Computed properties of AlZrTaC3 (C2/c)

This crystal was built from TiZrTaC3 (Imm2; itself made from TaC by substitution) by replacing Ti by Al, then rearranging the Al and Zr atoms into a pattern of space group C2/c.

How was it computed?
We optimised the atoms and lattice with plane-wave PBE in GPAW, keeping the symmetry. For comparison we relaxed it with the machine-learned potential SevenNet-0.

Computing times, on virtual CPUs of a shared server
Method | k-points | One run
PBE (GPAW) | 7×7×7 | 2.3 min on 6 CPUs
SevenNet-0 | n/a | under 1 s on 1 CPU
One run is the wall time to compute the 12-atom cell from scratch, at fixed geometry with those k-points, plus any analysis of its bands, orbitals and charges, which differs between methods.

The density of states is a broadened average over interpolated bands, and can be 20% or more from the value at the Fermi level itself. The formation energy's elemental references include diamond-cubic C.

Where are the atoms?
The crystal is monoclinic (C2/c). Its primitive cell in POSCAR format:
AlZrTaC3
1.0
-1.5785 -2.2228 -4.8326
1.5785 2.2228 -4.8326
3.2088 -4.4825 0
C Al Zr Ta
6 2 2 2
Direct
0.7658 0.2459 0.7516
0.2459 0.7658 0.2484
0.4174 0.9174 0.75
0.9174 0.4174 0.25
0.0691 0.589 0.7484
0.589 0.0691 0.2516
0.0037 0.0037 0
0.8312 0.8312 0.5
0.4994 0.4994 0.5
0.3355 0.3355 0
0.1684 0.1684 0.5
0.6665 0.6665 0

What is known of its stability?
At 0 K, SevenNet-0 finds no imaginary vibration at the zone centre. In PBE another ordering, of space group C2, lies 7 meV/atom lower.

What does the calculation predict?
Method | Formation energy (eV/atom) | Volume per atom (Å³) | Bulk modulus (GPa) | Density of states within 0.4 eV of E_F (states/eV per atom)
PBE | −0.361 | 11.44 | n/a | 0.20
SevenNet-0 | −0.432 | 11.51 | 229 | n/a

It has no band gap in PBE, and the states at the Fermi level are mainly C p and Ta d.